Computed properties of Mg3Pb5O8 (Imm2)

Mg3Pb5O8 was derived from Cd3Sn5O8 (Imm2; itself made from SnO by substitution) by replacing Sn by Pb, then replacing Cd by Mg.

Method
Structure relaxed by PBEsol in the program VASP. Relaxed separately: the machine-learned potential SevenNet-0.

Computing times, on virtual CPUs of a shared server
Method | k-points | One run
PBEsol (VASP) | 5×5×5 | 3.2 min on 6 CPUs
SevenNet-0 | n/a | under 1 s on 1 CPU
One run is the wall time to compute the 16-atom cell from scratch, at fixed geometry with those k-points, plus any analysis of its bands, orbitals and charges, which differs between methods.

A machine-learned potential finds that this structure, once disturbed, distorts and gains at least 12 meV per atom. Spin-orbit coupling is left out of the properties listed below, though the crystal holds Pb. In PBEsol, the conduction edge lies off the points of symmetry and was only roughly located, which at times puts the electron mass 10% or more off. In PBEsol, the valence edge lies off the points of symmetry and was only roughly located, which at times puts the hole mass 10% or more off.

Structure
data_Mg3Pb5O8
_symmetry_space_group_name_H-M 'Imm2'
_symmetry_Int_Tables_number 44
_cell_length_a 5.639
_cell_length_b 5.67
_cell_length_c 18.765
_cell_angle_alpha 90
_cell_angle_beta 90
_cell_angle_gamma 90
loop_
_atom_site_label
_atom_site_fract_x
_atom_site_fract_y
_atom_site_fract_z
O1 0.2505 0.243 0.2514
O2 0.2547 0.2544 0.4931
Mg1 0 0 0.9717
Mg2 0.5 0 0.2661
Mg3 0 0 0.2369
Pb1 0 0.5 0.3119
Pb2 0 0 0.4327
Pb3 0 0.5 0.0566
Pb4 0 0 0.6905
Pb5 0.5 0 0.0555

Mg has 4 O at 1.99 to 2.00 Å; Pb has 4 O at 2.32 to 2.33 Å.

Properties
Property | PBEsol | SevenNet-0
Band gap (eV) | 2.12 | n/a
Formation energy (eV/atom) | −1.571 | −1.558
Volume per atom (Å³) | 18.75 | 23.15
Harmonic-mean electron mass (m_e) | 0.569 | n/a
Harmonic-mean hole mass (m_e) | 2.25 | n/a

In PBEsol the gap is indirect; the valence edge is mainly O p and Pb s.

Stability
At 0 K, SevenNet-0 finds a vibration that is very soft or unstable.